Relaxed structures: InGa2BAs4

Films of InGa2BAs4 with (010) faces were cut to different thicknesses. Each has the bulk's composition, and bare surfaces. Indices refer to the conventional cell of the ordered crystal (Cm). The in-plane lattice was held at the bulk's, and all atoms relaxed.

InGa2BAs4 (Cm), relaxed in PBEsol (GPAW):
{"group": "Cm", "cell": {"a": 13.099, "b": 3.911, "c": 6.837, "beta": 99.46}, "sites": [["As", "2a", 0.0578, 0.5, 0.1727], ["As", "2a", 0.091, 0, 0.7088], ["As", "2a", 0.3006, 0, 0.4692], ["As", "2a", 0.3049, 0.5, 0.9053], ["B", "2a", 0.2509, 0, 0.7503], ["Ga", "2a", 0.2472, 0.5, 0.2481], ["Ga", "2a", 0.4963, 0.5, 0.9844], ["In", "2a", 0.0014, 0.5, 0.5113]]}

The (010) surface of InGa2BAs4 (Cm), 3.9 Å film, relaxed in HSE06 (VASP):
16
Lattice="6.8453 0.0055 0 -2.1589 12.9169 0 0 0 14.9533" pbc="T T F"
As 1.221 0.987 5.891
As 1.665 10.311 6.308
As 3.701 7.682 6.359
As 5.732 4.132 6.726
In 1.102 12.769 7.023
B 3.392 9.56 7.104
Ga 1.031 3.026 7.181
Ga 5.495 6.457 7.473
Ga 4.416 12.915 7.48
B 4.472 3.102 7.849
Ga -0.048 9.485 7.773
In 2.181 6.311 7.931
As 4.653 10.59 8.227
As 4.78 1.223 8.594
As 2.744 3.852 8.646
As 0.142 7.445 9.062

The (010) surface of InGa2BAs4 (Cm), 3.9 Å film, relaxed in PBEsol (GPAW):
16
Lattice="6.8373 0.0035 0 -2.1602 12.9199 0 0 0 14.9533" pbc="T T F"
As 1.236 0.978 5.875
As 3.689 7.697 6.344
As 1.669 10.317 6.294
As 5.718 4.13 6.692
In 1.097 12.765 7.045
B 3.383 9.566 7.115
Ga 1.024 3.017 7.187
Ga 5.48 6.456 7.477
Ga 4.4 12.916 7.476
B 4.463 3.106 7.839
Ga -0.056 9.477 7.767
In 2.177 6.305 7.908
As 4.638 10.59 8.262
As 4.769 1.237 8.609
As 2.749 3.858 8.659
As 0.156 7.438 9.079

The (010) surface of InGa2BAs4 (Cm), 3.9 Å film, relaxed in r2SCAN (VASP):
16
Lattice="6.8441 0.0037 0 -2.1621 12.9138 0 0 0 14.9533" pbc="T T F"
As 1.223 0.996 5.893
As 1.656 10.302 6.299
As 3.705 7.671 6.352
As 5.731 4.133 6.74
In 1.097 12.76 7.026
B 3.388 9.552 7.092
Ga 1.027 3.028 7.187
Ga 5.493 6.458 7.48
Ga 4.412 12.915 7.473
Ga -0.054 9.485 7.766
B 4.469 3.096 7.861
In 2.178 6.304 7.927
As 4.65 10.59 8.214
As 4.786 1.214 8.601
As 2.737 3.845 8.654
As 0.142 7.453 9.06

The (010) surface of InGa2BAs4 (Cm), 5.9 Å film, relaxed in HSE06 (VASP):
24
Lattice="6.8453 0.0055 0 -2.1589 12.9169 0 0 0 16.9066" pbc="T T F"
As 0.971 0.72 6.159
As 3.565 7.716 6.159
As 1.618 10.244 6.323
As 5.482 3.947 6.546
In 1.213 12.806 6.701
Ga 5.496 6.391 6.825
Ga 0.921 3.039 6.871
B 3.421 9.563 7.022
Ga 0.117 0.116 8.453
As 4.768 1.253 8.453
B 4.716 3.361 8.453
As 2.653 3.977 8.453
In 2.619 6.642 8.453
As 0.151 7.369 8.453
Ga 0.305 9.801 8.453
As 4.627 10.477 8.453
B 3.421 9.563 9.885
Ga 0.921 3.039 10.036
Ga 5.496 6.391 10.081
In 1.213 12.806 10.206
As 5.482 3.947 10.361
As 1.618 10.244 10.584
As 0.971 0.72 10.747
As 3.565 7.716 10.747

The (010) surface of InGa2BAs4 (Cm), 5.9 Å film, relaxed in PBEsol (GPAW):
24
Lattice="6.8373 0.0035 0 -2.1602 12.9199 0 0 0 16.9066" pbc="T T F"
As 0.954 0.703 6.147
As 3.554 7.733 6.148
As 1.62 10.236 6.311
As 5.451 3.931 6.536
In 1.192 12.795 6.719
Ga 5.485 6.387 6.835
Ga 0.908 3.033 6.885
B 3.418 9.572 7.029
Ga 0.129 0.123 8.453
As 4.754 1.258 8.453
B 4.721 3.366 8.453
As 2.664 3.986 8.453
In 2.662 6.661 8.453
As 0.181 7.374 8.453
Ga 0.316 9.826 8.453
As 4.623 10.48 8.453
B 3.418 9.572 9.878
Ga 0.908 3.033 10.022
Ga 5.485 6.387 10.071
In 1.192 12.795 10.188
As 5.451 3.931 10.37
As 1.62 10.236 10.596
As 0.954 0.703 10.76
As 3.554 7.733 10.759

The (010) surface of InGa2BAs4 (Cm), 5.9 Å film, relaxed in r2SCAN (VASP):
24
Lattice="6.8441 0.0037 0 -2.1621 12.9138 0 0 0 16.9066" pbc="T T F"
As 0.955 0.721 6.16
As 3.58 7.709 6.15
As 1.607 10.235 6.32
As 5.483 3.953 6.537
In 1.199 12.801 6.694
Ga 5.507 6.392 6.828
Ga 0.914 3.039 6.869
B 3.416 9.56 7.007
Ga 0.112 0.113 8.453
As 4.763 1.247 8.453
B 4.722 3.359 8.453
As 2.647 3.969 8.453
In 2.639 6.638 8.453
As 0.164 7.368 8.453
Ga 0.296 9.802 8.453
As 4.618 10.469 8.453
B 3.416 9.56 9.899
Ga 0.914 3.039 10.037
Ga 5.507 6.392 10.079
In 1.199 12.801 10.212
As 5.483 3.953 10.369
As 1.607 10.235 10.586
As 0.955 0.721 10.747
As 3.58 7.709 10.756

The (010) surface of InGa2BAs4 (Cm), 7.8 Å film, relaxed in HSE06 (VASP):
32
Lattice="6.8453 0.0055 0 -2.1589 12.9169 0 0 0 18.8599" pbc="T T F"
As 0.961 0.733 6.014
As 3.615 7.759 6.1
As 1.559 10.203 6.424
As 5.536 3.953 6.65
In 1.102 12.762 6.809
Ga 0.95 2.982 6.941
Ga 5.463 6.398 6.969
B 3.381 9.525 7.104
Ga 0.009 0.028 8.189
In 2.533 6.599 8.236
As 2.663 3.966 8.4
As 4.722 1.21 8.463
B 4.693 3.316 8.478
Ga 0.176 9.74 8.469
As 4.545 10.446 8.535
As 0.085 7.303 8.627
As 1.165 0.844 10.233
As 5.624 3.988 10.325
Ga 1.255 3.282 10.391
As 3.643 7.669 10.397
B 3.613 9.774 10.382
As 1.583 10.425 10.459
In 3.612 0.141 10.624
Ga -1.071 6.486 10.671
B 4.46 3.066 11.756
Ga -0.129 9.441 11.919
Ga 4.383 12.856 11.891
In 2.182 6.304 12.051
As 4.457 10.412 12.209
As 2.639 3.745 12.436
As 4.695 1.3 12.759
As -0.119 7.191 12.846

The (010) surface of InGa2BAs4 (Cm), 7.8 Å film, relaxed in PBEsol (GPAW):
32
Lattice="6.8373 0.0035 0 -2.1602 12.9199 0 0 0 18.8599" pbc="T T F"
As 0.959 0.716 5.994
As 3.593 7.782 6.076
As 1.561 10.2 6.426
As 5.515 3.94 6.647
In 1.082 12.754 6.852
Ga 0.944 2.966 6.955
Ga 5.431 6.399 6.982
B 3.375 9.531 7.107
Ga 0.017 0.024 8.18
In 2.547 6.606 8.218
As 2.675 3.973 8.395
As 4.719 1.217 8.48
B 4.695 3.318 8.483
Ga 0.172 9.756 8.485
As 4.533 10.445 8.535
As 0.099 7.303 8.633
As 1.179 0.843 10.226
As 5.613 3.985 10.325
Ga 1.253 3.296 10.375
As 3.639 7.677 10.38
B 3.614 9.778 10.377
As 1.595 10.433 10.465
In 3.627 0.146 10.642
Ga -1.063 6.484 10.68
B 4.455 3.071 11.753
Ga -0.137 9.426 11.905
Ga 4.351 12.859 11.878
In 2.162 6.294 12.008
As 4.435 10.4 12.213
As 2.641 3.74 12.434
As 4.673 1.322 12.784
As -0.122 7.175 12.866

The (010) surface of InGa2BAs4 (Cm), 7.8 Å film, relaxed in r2SCAN (VASP):
32
Lattice="6.8441 0.0037 0 -2.1621 12.9138 0 0 0 18.8599" pbc="T T F"
As 0.951 0.737 6.017
As 3.621 7.756 6.089
As 1.557 10.198 6.415
As 5.532 3.955 6.647
In 1.097 12.76 6.803
Ga 0.943 2.985 6.938
Ga 5.458 6.396 6.969
B 3.381 9.526 7.086
Ga 0.014 0.034 8.194
In 2.538 6.589 8.223
As 2.651 3.955 8.408
As 4.723 1.202 8.47
B 4.691 3.309 8.478
Ga 0.169 9.735 8.457
As 4.544 10.447 8.517
As 0.088 7.3 8.618
As 1.169 0.843 10.241
As 5.625 3.99 10.342
Ga 1.25 3.278 10.403
As 3.642 7.659 10.39
B 3.61 9.766 10.381
As 1.57 10.412 10.452
In 3.619 0.132 10.637
Ga -1.067 6.491 10.665
B 4.462 3.069 11.774
Ga -0.138 9.442 11.922
Ga 4.377 12.853 11.891
In 2.178 6.303 12.057
As 4.451 10.412 12.213
As 2.638 3.741 12.445
As 4.702 1.299 12.771
As -0.13 7.194 12.843

The (010) surface of InGa2BAs4 (Cm), 9.8 Å film, relaxed in HSE06 (VASP):
40
Lattice="6.8453 0.0055 0 -2.1589 12.9169 0 0 0 20.8132" pbc="T T F"
As 0.911 0.697 6.109
As 3.564 7.759 6.109
As 1.594 10.221 6.388
As 5.486 3.925 6.711
In 1.104 12.767 6.75
Ga 5.411 6.371 6.887
Ga 0.905 2.956 6.988
B 3.382 9.527 7.132
Ga 0.004 0.025 8.328
In 2.526 6.577 8.269
As 4.717 1.223 8.379
As 0.085 7.311 8.445
Ga 0.204 9.731 8.434
As 2.623 3.942 8.451
B 4.659 3.31 8.562
As 4.563 10.437 8.586
In 3.595 0.07 10.407
As 1.101 0.777 10.407
Ga 1.182 3.25 10.407
As 5.562 3.971 10.407
Ga -1.078 6.461 10.407
As 3.625 7.636 10.407
B 3.61 9.738 10.407
As 1.565 10.386 10.407
As 4.563 10.437 12.227
B 4.659 3.31 12.251
As 4.717 1.223 12.434
As 2.623 3.942 12.362
As 0.085 7.311 12.368
Ga 0.204 9.731 12.379
Ga 0.004 0.025 12.485
In 2.526 6.577 12.544
B 3.382 9.527 13.681
Ga 0.905 2.956 13.825
Ga 5.411 6.371 13.926
As 5.486 3.925 14.102
In 1.104 12.767 14.063
As 1.594 10.221 14.426
As 0.911 0.697 14.704
As 3.564 7.759 14.704

The (010) surface of InGa2BAs4 (Cm), 9.8 Å film, relaxed in PBEsol (GPAW):
40
Lattice="6.8373 0.0035 0 -2.1602 12.9199 0 0 0 20.8132" pbc="T T F"
As 0.898 0.678 6.095
As 3.539 7.783 6.089
As 1.606 10.219 6.381
As 5.461 3.903 6.715
In 1.08 12.756 6.782
Ga 5.373 6.363 6.893
Ga 0.896 2.937 7.013
B 3.38 9.534 7.139
Ga 0.006 0.026 8.326
In 2.545 6.587 8.264
As 4.704 1.232 8.38
As 2.633 3.95 8.449
As 0.098 7.312 8.431
Ga 0.203 9.745 8.434
B 4.654 3.314 8.574
As 4.554 10.436 8.589
In 3.598 0.063 10.407
As 1.108 0.776 10.407
Ga 1.179 3.26 10.407
As 5.554 3.969 10.407
Ga -1.061 6.464 10.407
As 3.626 7.647 10.407
B 3.611 9.744 10.407
As 1.574 10.389 10.407
B 4.654 3.314 12.239
As 4.554 10.436 12.225
As 4.704 1.232 12.433
As 2.633 3.95 12.364
As 0.098 7.312 12.383
Ga 0.203 9.745 12.379
Ga 0.006 0.026 12.487
In 2.545 6.587 12.549
B 3.38 9.534 13.674
Ga 0.896 2.937 13.8
Ga 5.373 6.363 13.92
In 1.08 12.756 14.031
As 5.461 3.903 14.098
As 1.606 10.219 14.432
As 0.898 0.678 14.718
As 3.539 7.783 14.724

The (010) surface of InGa2BAs4 (Cm), 9.8 Å film, relaxed in r2SCAN (VASP):
40
Lattice="6.8441 0.0037 0 -2.1621 12.9138 0 0 0 20.8132" pbc="T T F"
As 0.898 0.697 6.105
As 3.577 7.756 6.097
As 1.59 10.211 6.381
As 5.486 3.931 6.697
In 1.095 12.76 6.736
Ga 5.412 6.372 6.893
Ga 0.897 2.956 6.977
B 3.383 9.526 7.115
Ga 0.002 0.031 8.327
In 2.534 6.57 8.259
As 4.712 1.216 8.375
As 2.614 3.932 8.445
As 0.089 7.312 8.443
Ga 0.197 9.731 8.428
B 4.658 3.307 8.552
As 4.56 10.437 8.573
In 3.588 0.065 10.407
As 1.094 0.776 10.407
Ga 1.18 3.246 10.407
As 5.567 3.974 10.407
Ga -1.067 6.465 10.407
As 3.63 7.626 10.407
B 3.604 9.731 10.407
As 1.553 10.377 10.407
As 4.56 10.437 12.241
B 4.658 3.307 12.261
As 4.712 1.216 12.439
As 2.614 3.932 12.368
As 0.089 7.312 12.37
Ga 0.197 9.731 12.385
Ga 0.002 0.031 12.486
In 2.534 6.57 12.554
B 3.383 9.526 13.698
Ga 0.897 2.956 13.836
Ga 5.412 6.372 13.921
As 5.486 3.931 14.116
In 1.095 12.76 14.077
As 1.59 10.211 14.432
As 0.898 0.697 14.708
As 3.577 7.756 14.716
